Relaxed structures: Y4ScAg5

Films of Y4ScAg5 with (110) faces were cut to different thicknesses. Each has the bulk's composition, and bare surfaces. The in-plane lattice was held at the bulk's, and all atoms relaxed.

The (110) surface of Y4ScAg5 (P4/mmm), 5.0 Å film, relaxed in r2SCAN:
20
Lattice="18.2257 0 0 0 5.0224 0 0 0 15.4822" pbc="T T F"
Y 7.244 2.511 6.446
Y 10.981 2.511 6.446
Y 3.504 2.511 6.451
Y 14.721 2.511 6.451
Sc 0 2.511 6.595
Ag 1.647 0 6.691
Ag 16.579 0 6.691
Ag 5.382 0 6.768
Ag 9.113 0 6.766
Ag 12.844 0 6.768
Ag 5.382 2.511 8.715
Ag 9.113 2.511 8.717
Ag 12.844 2.511 8.715
Ag 1.647 2.511 8.792
Ag 16.579 2.511 8.792
Sc 0 0 8.887
Y 3.504 0 9.031
Y 7.244 0 9.036
Y 10.981 0 9.036
Y 14.721 0 9.031

The (110) surface of Y4ScAg5 (P4/mmm), 5.0 Å film, relaxed in PBEsol:
20
Lattice="18.0218 0 0 0 4.9644 0 0 0 15.4822" pbc="T T F"
Y 3.47 2.482 6.449
Y 7.167 2.482 6.444
Y 10.854 2.482 6.444
Y 14.552 2.482 6.449
Sc 0 2.482 6.573
Ag 1.63 0 6.728
Ag 16.391 0 6.728
Ag 5.325 0 6.794
Ag 9.011 0 6.789
Ag 12.697 0 6.794
Ag 5.325 2.482 8.688
Ag 9.011 2.482 8.694
Ag 12.697 2.482 8.688
Ag 1.63 2.482 8.755
Ag 16.391 2.482 8.755
Sc 0 0 8.909
Y 3.47 0 9.033
Y 7.167 0 9.038
Y 10.854 0 9.038
Y 14.552 0 9.033

The (110) surface of Y4ScAg5 (P4/mmm), 7.4 Å film, relaxed in r2SCAN:
30
Lattice="18.2257 0 0 0 5.0224 0 0 0 17.9644" pbc="T T F"
Y 3.548 2.511 6.416
Y 7.246 2.511 6.428
Y 10.98 2.511 6.428
Y 14.678 2.511 6.416
Ag 5.4 0 6.641
Ag 12.826 0 6.641
Ag 1.62 0 6.689
Ag 9.113 0 6.653
Ag 16.606 0 6.689
Sc 0 2.511 6.654
Sc 0 0 8.982
Y 3.547 0 8.982
Y 7.253 0 8.982
Y 10.973 0 8.982
Y 14.679 0 8.982
Ag 1.699 2.511 8.982
Ag 5.404 2.511 8.982
Ag 9.113 2.511 8.982
Ag 12.822 2.511 8.982
Ag 16.527 2.511 8.982
Ag 1.62 0 11.276
Ag 5.4 0 11.323
Ag 9.113 0 11.312
Ag 12.826 0 11.323
Ag 16.606 0 11.276
Sc 0 2.511 11.31
Y 3.548 2.511 11.549
Y 7.246 2.511 11.537
Y 10.98 2.511 11.537
Y 14.678 2.511 11.549

The (110) surface of Y4ScAg5 (P4/mmm), 7.4 Å film, relaxed in PBEsol:
30
Lattice="18.0218 0 0 0 4.9644 0 0 0 17.9644" pbc="T T F"
Y 3.505 2.482 6.445
Y 14.517 2.482 6.445
Y 7.165 2.482 6.454
Y 10.856 2.482 6.454
Sc 0 2.482 6.648
Ag 1.604 0 6.709
Ag 5.338 0 6.672
Ag 9.011 0 6.684
Ag 12.684 0 6.672
Ag 16.418 0 6.709
Sc 0 0 8.982
Y 3.503 0 8.982
Y 7.17 0 8.982
Y 10.852 0 8.982
Y 14.519 0 8.982
Ag 1.659 2.482 8.982
Ag 5.34 2.482 8.982
Ag 9.011 2.482 8.982
Ag 12.682 2.482 8.982
Ag 16.363 2.482 8.982
Ag 1.604 0 11.255
Ag 5.338 0 11.293
Ag 9.011 0 11.28
Ag 12.684 0 11.293
Ag 16.418 0 11.255
Sc 0 2.482 11.316
Y 3.505 2.482 11.52
Y 7.165 2.482 11.511
Y 10.856 2.482 11.511
Y 14.517 2.482 11.52
